Relaxed structures: W2GeSiO8

The amount of N in W2GeSiO8 was varied, by putting it in place of one O atom (next to 1 Si) in cells of 24 and 12 atoms. In each cell the atoms and the lattice relaxed.

N substituting for O (next to 1 Si) in W2GeSiO8 (Cmmm), 6.25% N, relaxed in PBEsol (VASP):
{"group": "Imm2", "cell": {"a": 6.403, "b": 11.252, "c": 6.588}, "sites": [["Ge", "4d", 0, 0.2502, 0.001], ["N", "2a", 0, 0, 0.7308], ["O", "2a", 0, 0, 0.2641], ["O", "2b", 0, 0.5, 0.2605], ["O", "2b", 0, 0.5, 0.737], ["O", "4d", 0, 0.2504, 0.7055], ["O", "4d", 0, 0.2535, 0.2952], ["O", "8e", 0.1891, 0.3814, 0.9961], ["O", "8e", 0.1903, 0.1191, 0.0041], ["Si", "2a", 0, 0, 0.9989], ["Si", "2b", 0, 0.5, 0.9982], ["W", "4d", 0, 0.1104, 0.5038], ["W", "4d", 0, 0.3896, 0.4994]]}

N substituting for O (next to 1 Si) in W2GeSiO8 (Cmmm), 12.5% N, relaxed in PBEsol (VASP):
12
Lattice="3.199 0 3.2753 3.199 0 -3.2753 0 5.6749 0" pbc="T T T"
Si 3.199 2.837 -3.258
N 3.199 2.837 -1.504
O 3.199 0 -1.345
O 1.216 1.481 -0.001
O 5.182 1.481 -0.001
W 3.199 1.582 -0.02
W 3.199 4.092 -0.02
O 1.216 4.194 -0.001
O 5.182 4.194 -0.001
O 3.199 0 1.34
O 3.199 2.837 1.547
Ge 3.199 0 3.265
